Relaxed structures: BaO

In BaO, one Ba atom in 18 was replaced by Ca or Rb. All runs used one cell of 36 atoms, in which the atoms and the lattice relaxed.

BaO (P63/mmc), relaxed in r2SCAN+D3(BJ):
{"group": "P6_3/mmc", "cell": {"a": 3.77, "c": 6.593}, "sites": [["Ba", "2d", "1/3", "2/3", 0.75], ["O", "2a", 0, 0, 0]]}

BaO (P63/mmc), relaxed in HISS:
{"group": "P6_3/mmc", "cell": {"a": 3.772, "c": 6.581}, "sites": [["Ba", "2d", "1/3", "2/3", 0.75], ["O", "2a", 0, 0, 0]]}

Ca substituting for Ba in BaO (P63/mmc), 1 in 18, relaxed in r2SCAN:
{"group": "R3m", "cell": {"a": 11.297, "c": 19.718}, "sites": [["Ba", "3a", 0, 0, 0.3044], ["Ba", "3a", 0, 0, 0.6401], ["Ba", "9b", 0.2194, 0.1097, 0.1357], ["Ba", "9b", 0.2194, 0.1097, 0.8085], ["Ba", "9b", 0.2221, 0.1111, 0.472], ["Ba", "18c", 0.0028, 0.3359, 0.6388], ["Ca", "3a", 0, 0, 0.9711], ["O", "9b", 0.1025, 0.205, 0.8942], ["O", "9b", 0.1033, 0.2066, 0.052], ["O", "9b", 0.1097, 0.5549, 0.3902], ["O", "9b", 0.1099, 0.2197, 0.5555], ["O", "9b", 0.11, 0.555, 0.8871], ["O", "9b", 0.1102, 0.2204, 0.3886]]}

Ca substituting for Ba in BaO (P63/mmc), 1 in 18, relaxed in PBEsol:
{"group": "R3m", "cell": {"a": 11.179, "c": 19.487}, "sites": [["Ba", "3a", 0, 0, 0.3044], ["Ba", "3a", 0, 0, 0.64], ["Ba", "9b", 0.2195, 0.1098, 0.8084], ["Ba", "9b", 0.2195, 0.1098, 0.1358], ["Ba", "9b", 0.2222, 0.4444, 0.1386], ["Ba", "18c", 0.0026, 0.3357, 0.6388], ["Ca", "3a", 0, 0, 0.9711], ["O", "9b", 0.1026, 0.2053, 0.8941], ["O", "9b", 0.1035, 0.2069, 0.0522], ["O", "9b", 0.1097, 0.5549, 0.3901], ["O", "9b", 0.1098, 0.2197, 0.5555], ["O", "9b", 0.1099, 0.555, 0.8872], ["O", "9b", 0.1102, 0.2205, 0.3886]]}

Ca substituting for Ba in BaO (P63/mmc), 1 in 18, relaxed in r2SCAN+D3(BJ):
{"group": "R3m", "cell": {"a": 11.247, "c": 19.646}, "sites": [["Ba", "3a", 0, 0, 0.3044], ["Ba", "3a", 0, 0, 0.64], ["Ba", "9b", 0.2195, 0.1097, 0.8084], ["Ba", "9b", 0.2197, 0.1098, 0.1359], ["Ba", "9b", 0.2222, 0.4444, 0.1385], ["Ba", "18c", 0.0028, 0.3359, 0.6388], ["Ca", "3a", 0, 0, 0.9715], ["O", "9b", 0.1026, 0.2052, 0.8942], ["O", "9b", 0.1031, 0.2063, 0.052], ["O", "9b", 0.1098, 0.2197, 0.5554], ["O", "9b", 0.1098, 0.5549, 0.3901], ["O", "9b", 0.11, 0.555, 0.8871], ["O", "9b", 0.1103, 0.2205, 0.3886]]}

Ca substituting for Ba in BaO (P63/mmc), 1 in 18, relaxed in HISS:
{"group": "R3m", "cell": {"a": 11.253, "c": 19.617}, "sites": [["Ba", "3a", 0, 0, 0.3045], ["Ba", "3a", 0, 0, 0.6401], ["Ba", "9b", 0.2194, 0.1097, 0.1358], ["Ba", "9b", 0.2195, 0.1098, 0.8083], ["Ba", "9b", 0.2221, 0.111, 0.472], ["Ba", "18c", 0.0028, 0.336, 0.6388], ["Ca", "3a", 0, 0, 0.9711], ["O", "9b", 0.103, 0.206, 0.8939], ["O", "9b", 0.1037, 0.2075, 0.0522], ["O", "9b", 0.1097, 0.5549, 0.3901], ["O", "9b", 0.11, 0.22, 0.5556], ["O", "9b", 0.1101, 0.555, 0.8871], ["O", "9b", 0.1103, 0.2205, 0.3886]]}

Ca substituting for Ba in BaO (P63/mmc), 1 in 18, relaxed in HSE06:
{"group": "R3m", "cell": {"a": 11.284, "c": 19.66}, "sites": [["Ba", "3a", 0, 0, 0.3045], ["Ba", "3a", 0, 0, 0.6402], ["Ba", "9b", 0.219, 0.1095, 0.1354], ["Ba", "9b", 0.2195, 0.1097, 0.8085], ["Ba", "9b", 0.2219, 0.1109, 0.4722], ["Ba", "18c", 0.0028, 0.336, 0.6388], ["Ca", "3a", 0, 0, 0.9704], ["O", "9b", 0.1026, 0.2052, 0.894], ["O", "9b", 0.1038, 0.2077, 0.0523], ["O", "9b", 0.1096, 0.5548, 0.3902], ["O", "9b", 0.1099, 0.555, 0.8871], ["O", "9b", 0.11, 0.22, 0.5557], ["O", "9b", 0.1102, 0.2203, 0.3886]]}

Rb substituting for Ba in BaO (P63/mmc), 1 in 18, spin-polarized, relaxed in r2SCAN:
{"group": "R3m", "cell": {"a": 11.394, "c": 19.822}, "sites": [["Ba", "3a", 0, 0, 0.3055], ["Ba", "3a", 0, 0, 0.6401], ["Ba", "9b", 0.2199, 0.1099, 0.1369], ["Ba", "9b", 0.2211, 0.1106, 0.4733], ["Ba", "9b", 0.2219, 0.111, 0.8065], ["Ba", "18c", 0.0002, 0.3358, 0.6388], ["O", "9b", 0.0943, 0.5472, 0.7251], ["O", "9b", 0.0952, 0.5476, 0.5507], ["O", "9b", 0.1082, 0.5541, 0.2229], ["O", "9b", 0.1098, 0.5549, 0.0566], ["O", "9b", 0.1102, 0.2205, 0.2236], ["O", "9b", 0.1103, 0.2207, 0.7212], ["Rb", "3a", 0, 0, 0.9714]]}

Rb substituting for Ba in BaO (P63/mmc), 1 in 18, spin-polarized, relaxed in PBEsol:
{"group": "R3m", "cell": {"a": 11.261, "c": 19.592}, "sites": [["Ba", "3a", 0, 0, 0.3054], ["Ba", "3a", 0, 0, 0.6402], ["Ba", "9b", 0.2199, 0.1099, 0.1368], ["Ba", "9b", 0.2209, 0.1104, 0.4734], ["Ba", "9b", 0.2219, 0.1109, 0.8065], ["Ba", "18c", 0.0023, 0.3334, 0.9722], ["O", "9b", 0.0941, 0.547, 0.725], ["O", "9b", 0.0951, 0.5476, 0.5508], ["O", "9b", 0.1078, 0.5539, 0.223], ["O", "9b", 0.1098, 0.5549, 0.0566], ["O", "9b", 0.1101, 0.2203, 0.2235], ["O", "9b", 0.1103, 0.2205, 0.7212], ["Rb", "3a", 0, 0, 0.9713]]}

Rb substituting for Ba in BaO (P63/mmc), 1 in 18, spin-polarized, relaxed in r2SCAN+D3(BJ):
{"group": "R3m", "cell": {"a": 11.336, "c": 19.755}, "sites": [["Ba", "3a", 0, 0, 0.3055], ["Ba", "3a", 0, 0, 0.6401], ["Ba", "9b", 0.2198, 0.1099, 0.1368], ["Ba", "9b", 0.221, 0.1105, 0.4734], ["Ba", "9b", 0.2218, 0.1109, 0.8065], ["Ba", "18c", 0.0003, 0.3358, 0.6388], ["O", "9b", 0.0949, 0.5474, 0.725], ["O", "9b", 0.0957, 0.5479, 0.5509], ["O", "9b", 0.1083, 0.5541, 0.223], ["O", "9b", 0.1099, 0.5549, 0.0565], ["O", "9b", 0.1103, 0.2206, 0.2234], ["O", "9b", 0.1104, 0.2208, 0.7213], ["Rb", "3a", 0, 0, 0.9713]]}

Rb substituting for Ba in BaO (P63/mmc), 1 in 18, spin-polarized, relaxed in HISS:
{"group": "R3m", "cell": {"a": 11.34, "c": 19.717}, "sites": [["Ba", "3a", 0, 0, 0.3056], ["Ba", "3a", 0, 0, 0.64], ["Ba", "9b", 0.22, 0.11, 0.137], ["Ba", "9b", 0.2211, 0.1105, 0.4733], ["Ba", "9b", 0.2218, 0.1109, 0.8064], ["Ba", "18c", 0.0003, 0.3358, 0.6388], ["O", "9b", 0.0949, 0.5475, 0.7251], ["O", "9b", 0.0955, 0.5477, 0.5507], ["O", "9b", 0.1085, 0.5543, 0.2229], ["O", "9b", 0.1099, 0.555, 0.0565], ["O", "9b", 0.1103, 0.2206, 0.2235], ["O", "9b", 0.1104, 0.2207, 0.7212], ["Rb", "3a", 0, 0, 0.9713]]}

Rb substituting for Ba in BaO (P63/mmc), 1 in 18, spin-polarized, relaxed in HSE06:
{"group": "R3m", "cell": {"a": 11.376, "c": 19.764}, "sites": [["Ba", "3a", 0, 0, 0.3054], ["Ba", "3a", 0, 0, 0.6401], ["Ba", "9b", 0.2202, 0.1101, 0.1372], ["Ba", "9b", 0.2212, 0.1106, 0.4731], ["Ba", "9b", 0.222, 0.111, 0.8063], ["Ba", "18c", 0.0001, 0.3357, 0.6388], ["O", "9b", 0.0939, 0.547, 0.7252], ["O", "9b", 0.0948, 0.5474, 0.5505], ["O", "9b", 0.108, 0.554, 0.2229], ["O", "9b", 0.1097, 0.5549, 0.0566], ["O", "9b", 0.1102, 0.2203, 0.2237], ["O", "9b", 0.1102, 0.2205, 0.7211], ["Rb", "3a", 0, 0, 0.9714]]}
